Monoclinic KNaCrO3 from first principles

The starting structure is that of KNaTiO3 (C2/c), with Ti replaced by Cr.

VASP relaxed the atoms and the lattice in PBE+U, with PBE PAW potentials (O, Na_pv, K_sv, Cr_pv), a 520 eV cutoff, Gaussian smearing of 0.05 eV, U = 3.7 eV on Cr d and 5×5×4 k-points along the computed cell's own vectors. r2SCAN was run once at that geometry, with no U, from the same starting spins. Its potential for Cr has the 3p shell in the core. The spins are collinear and spin–orbit coupling is left out, so no moment has an orbital part. An atom's moment is the part within a sphere round it, so the atoms' moments needn't add up to the cell's. In a test, such moments on V to Ni lay typically 0.2 to 0.4 μB from measured ordered moments. In a test, a search of spin orders like the one below ended with antiparallel spins for three in four known antiferromagnets, and with parallel ones for seven in eight ferromagnets.

Computing times, on virtual CPUs of a shared Intel Xeon server
Method | k-points | Work | Runs | Total CPU time
PBE+U (VASP) | 5×5×4 | 1 cell of 12 atoms, relaxed | 5 | 1.8 h
r2SCAN (VASP) | 5×5×4 | 1 cell of 12 atoms, fixed geometry | 1 | 18 min
A total includes any relaxation, mostly from another method's geometry, and further runs for band edges, spin states, other properties or references, whose cells and meshes can differ.

The PBE+U formation energy is against the pure elements, each relaxed by the same method but with no U on Cr. It includes the fitted corrections of Wang et al. (2021) that the Materials Project uses: −0.687 eV for each O and −1.999 eV for each Cr. In a test on known compounds, such values lay typically 0.05 eV per atom from measured enthalpies, and over 0.18 in one case of ten. It doesn't show whether the crystal is stable against other compounds.

The crystal is monoclinic, C2/c (No. 15), with a = 5.772 Å, b = 11.048 Å, c = 5.468 Å, β = 100.6°. These and the sites are of the conventional cell, and the computed one has 12 atoms.

Element | Site | Position | Spin moment in PBE+U (μB) | Spin moment in r2SCAN (μB)
O | 8f | 0.2089, 0.0332, 0.4872 | −0.05 | −0.03
O | 4e | 0, 0.2088, 3/4 | −0.04 | −0.01
Na | 4e | 0, 0.5806, 1/4 | 0.00 | 0.00
K | 4e | 0, 0.2606, 1/4 | 0.00 | 0.00
Cr | 4e | 0, 0.0490, 3/4 | 2.11 | 2.00

Net spin moment of the 12-atom cell: PBE+U gives 4.00 μB, r2SCAN gives 3.99 μB
Formation energy: PBE+U gives −2.059 eV/atom
Volume: PBE+U gives 14.28 Å³ per atom

In PBE+U the state given has parallel spins, and a gap at the computed k-points. Its spins started with sizes of 4 μB on Cr. The crystal was first relaxed from a start with parallel spins, and two other patterns of signs were then tried at that geometry. The first state is the one given. The nearest other had antiparallel spins that cancel, and lay within 1 meV per atom of Cr of it, above or below. So small a difference leaves the true order open. The relaxation kept the symmetry of the atoms and their starting spins. Any distortions of under 0.02 Å were then averaged out.